Relaxed structures: BN

Shear strain was applied to BN between [1-100] and [0001]. The strain is the decrease of the right angle between them, in hundredths of a radian. Only the atoms relaxed in the strained cells.

BN (P63mc), +1.5% shear strain between [1-100] and [0001], relaxed in PBEsol (Quantum ESPRESSO):
{"group": "Cm", "cell": {"a": 4.403, "b": 2.542, "c": 4.205, "beta": 90.86}, "sites": [["B", "2a", 0.1665, 0.5, 0.4997], ["B", "2a", 0.3331, 0, 0.9997], ["N", "2a", 0.1669, 0.5, 0.1253], ["N", "2a", 0.3335, 0, 0.6253]]}

BN (P63mc), +3% shear strain between [1-100] and [0001], relaxed in PBEsol (Quantum ESPRESSO):
{"group": "Cm", "cell": {"a": 4.404, "b": 2.542, "c": 4.205, "beta": 91.72}, "sites": [["B", "2a", 0.1662, 0.5, 0.4997], ["B", "2a", 0.333, 0, 0.9997], ["N", "2a", 0.1673, 0.5, 0.1253], ["N", "2a", 0.3336, 0, 0.6253]]}

BN (P63mc), +4.5% shear strain between [1-100] and [0001], relaxed in PBEsol (Quantum ESPRESSO):
{"group": "Cm", "cell": {"a": 4.404, "b": 2.542, "c": 4.206, "beta": 92.58}, "sites": [["B", "2a", 0.166, 0.5, 0.4997], ["B", "2a", 0.3328, 0, 0.9997], ["N", "2a", 0.1677, 0.5, 0.1253], ["N", "2a", 0.3335, 0, 0.6253]]}
